Relaxed structures: InGaSb2

In InGaSb2, one Sb atom in 18 (site 5 of 6) was replaced by Ge or Se. All runs used one cell of 36 atoms, in which the atoms and the lattice relaxed.

Ge substituting for Sb (site 5 of 6) in InGaSb2 (P3m1), 1 in 18, relaxed in LDA (VASP):
{"group": "P31m", "cell": {"a": 7.648, "c": 21.571}, "sites": [["Ga", "1a", 0, 0, 0.1679], ["Ga", "1a", 0, 0, 0.6682], ["Ga", "2b", "1/3", "2/3", 0.1681], ["Ga", "2b", "1/3", "2/3", 0.6624], ["Ga", "3c", 0, 0.3329, 0.5041], ["Ge", "1a", 0, 0, 0.7806], ["In", "3c", 0, 0.332, 0.0018], ["In", "3c", 0, 0.6666, 0.3374], ["In", "3c", 0, 0.6876, 0.8241], ["Sb", "1a", 0, 0, 0.2898], ["Sb", "2b", "1/3", "2/3", 0.2898], ["Sb", "2b", "1/3", "2/3", 0.7838], ["Sb", "3c", 0, 0.3312, 0.626], ["Sb", "3c", 0, 0.3336, 0.1314], ["Sb", "3c", 0, 0.6659, 0.9536], ["Sb", "3c", 0, 0.6664, 0.4667]]}

Se substituting for Sb (site 5 of 6) in InGaSb2 (P3m1), 1 in 18, relaxed in LDA (VASP):
{"group": "P31m", "cell": {"a": 7.69, "c": 21.557}, "sites": [["Ga", "1a", 0, 0, 0.1677], ["Ga", "1a", 0, 0, 0.6612], ["Ga", "2b", "1/3", "2/3", 0.1687], ["Ga", "2b", "1/3", "2/3", 0.6585], ["Ga", "3c", 0, 0.3307, 0.502], ["In", "3c", 0, 0.3361, 0.0039], ["In", "3c", 0, 0.6668, 0.3372], ["In", "3c", 0, 0.6724, 0.8275], ["Sb", "1a", 0, 0, 0.2898], ["Sb", "2b", "1/3", "2/3", 0.2904], ["Sb", "2b", "1/3", "2/3", 0.7802], ["Sb", "3c", 0, 0.3328, 0.6249], ["Sb", "3c", 0, 0.3345, 0.1331], ["Sb", "3c", 0, 0.6653, 0.4668], ["Sb", "3c", 0, 0.6706, 0.9561], ["Se", "1a", 0, 0, 0.7812]]}
